MoCr4Zn (F-43m)

MoCr4Zn was built from WCr4Al (F-43m) by replacing W by Mo, then replacing Al by Zn.

How was it computed?
The DFT code relaxed the cell in r2SCAN, with the DFT code's soft PAW datasets, plane waves to 500 eV, Gaussian smearing of 0.1 eV. A copy was also relaxed with the hybrid HSE06 and PBEsol.

Computing times, on virtual CPUs of a shared Intel Xeon server
Method | k-points | One run
r2SCAN | 9×9×9 | 50 s on 1 CPU
PBEsol | 9×9×9 | 28 s on 1 CPU
r2SCAN+rVV10 | 9×9×9 | 59 s on 2 CPUs
HSE06 | 7×7×7 | 71 s on 4 CPUs
PBEsol+DMFT (w2dynamics) | 16×16×16 | not given
One run is the wall time to compute the 6-atom cell from scratch, at fixed geometry with those k-points, plus any analysis of its bands, orbitals and charges, which differs between methods. DMFT's k-points and times are for primitive cells, which can have fewer atoms, and one run covers its bands and all the iterations of its loop.

The properties listed below are for a state with no moment on Cr. HSE06 tends to make a metal's bands too wide and its moments too large, so a GGA is often nearer to measurement. The density of states is a broadened average over interpolated bands, and can be 20% or more from the value at the Fermi level itself.

Where are the atoms?
data_MoCr4Zn
_symmetry_space_group_name_H-M 'F-43m'
_symmetry_Int_Tables_number 216
_cell_length_a 6.705
_cell_length_b 6.705
_cell_length_c 6.705
_cell_angle_alpha 90
_cell_angle_beta 90
_cell_angle_gamma 90
loop_
_atom_site_label
_atom_site_fract_x
_atom_site_fract_y
_atom_site_fract_z
Zn1 0.25 0.25 0.25
Cr1 0.1237 0.1237 0.6237
Mo1 0 0 0

What does the calculation predict?
Formation energy (eV/atom): r2SCAN gives 0.302, HSE06 gives 0.855, PBEsol gives 0.109
Volume per atom (Å³): r2SCAN gives 12.56, HSE06 gives 12.38, PBEsol gives 12.37
Bulk modulus (GPa): r2SCAN gives 235, HSE06 gives 248, PBEsol gives 239
Density of states at E_F (states/eV per atom): r2SCAN gives 0.39, HSE06 gives 0.27, PBEsol gives 0.44
Shear modulus (GPa): r2SCAN gives 106, HSE06 gives 112, PBEsol gives 107
Debye temperature from elasticity (K): r2SCAN gives 517, HSE06 gives 529, PBEsol gives 517

It has no band gap in r2SCAN, and the states at the Fermi level are mainly Cr d. It has none in HSE06 either. Dynamical mean-field theory (PBEsol+DMFT in w2dynamics; U = 4.5 eV and J = 0.7 eV on Cr d; U = 3.2 eV and J = 0.53 eV on Mo d) describes the paramagnet at 600 K. Such results depend on U and J. The paramagnet is a Fermi liquid. It has a mass enhancement of 1.2 and no large unscreened d moment.

What is known of its stability?
At 0 K, PBEsol finds no imaginary vibration at the zone centre. In r2SCAN it is unstable against its elements.